Computed properties of BeHgPb2As4 (I-42m)

BeHgPb2As4 was derived from BeZnSn2As4 (I-42m) by replacing Zn by Hg, then replacing Sn by Pb.

The geometry is from r2SCAN (our DFT code, 500 eV cutoff) under symmetry constraints. Values from PBEsol (our DFT code), the machine-learned potential PET-MAD-S 1.6 and the hybrid HSEsol (our DFT code) follow a separate relaxation.

Computing times, on virtual CPUs of a shared Intel Xeon server
Method | k-points | One run
r2SCAN (our DFT code) | 9×9×9 | 2.9 min on 2 CPUs
PBEsol (our DFT code) | 9×9×9 | 3.1 min on 1 CPU
r2SCAN+SOC (our DFT code) | 9×9×9 | 8.1 min on 16 CPUs
MGGAC (VASP) | 9×9×9 | not given
HSE06 (our DFT code) | 9×9×9 | 2.9 min on 16 CPUs
HSEsol (our DFT code) | 9×9×9 | 2.6 min on 16 CPUs
PET-MAD-S 1.6 | n/a | under 1 s on 1 CPU
One run is the wall time to compute the 8-atom cell from scratch, at fixed geometry with those k-points, plus any analysis of its bands, orbitals and charges, which differs between methods.

HSEsol tends to make a metal's bands too wide and its moments too large, so a GGA is often nearer to measurement. HSEsol is HSE06's screened hybrid on PBEsol in place of PBE. The density of states is a broadened average over interpolated bands, and can be 20% or more from the value at the Fermi level itself.

The crystal is tetragonal (I-42m). Its primitive cell in fractional coordinates:
a, b, c = 7.221, 7.221, 7.221 Å; α, β, γ = 130.65°, 130.65°, 72.37°
Be 0 0 0
Hg 0.5 0.5 0
As 0.8819 0.3291 0
As 0.6709 0.6709 0.5527
As 0.3291 0.8819 0
As 0.1181 0.1181 0.4473
Pb 0.25 0.75 0.5
Pb 0.75 0.25 0.5

Property | r2SCAN | PBEsol | PET-MAD-S 1.6 | HSEsol
Formation energy (eV/atom) | −0.020 | 0.082 | −0.018 | n/a
Volume per atom (Å³) | 26.48 | 26.03 | 26.52 | 25.50
Bulk modulus (GPa) | n/a | n/a | 54 | n/a
Density of states at E_F (states/eV per atom) | 0.10 | 0.13 | n/a | 0.06
Highest phonon at Γ (cm⁻¹) | 469 | 485 | 482 | n/a

It has no band gap in r2SCAN, and the states at the Fermi level are mainly As p. It has none in HSE06 or HSEsol either.

At 0 K, r2SCAN finds no imaginary vibration at the zone centre.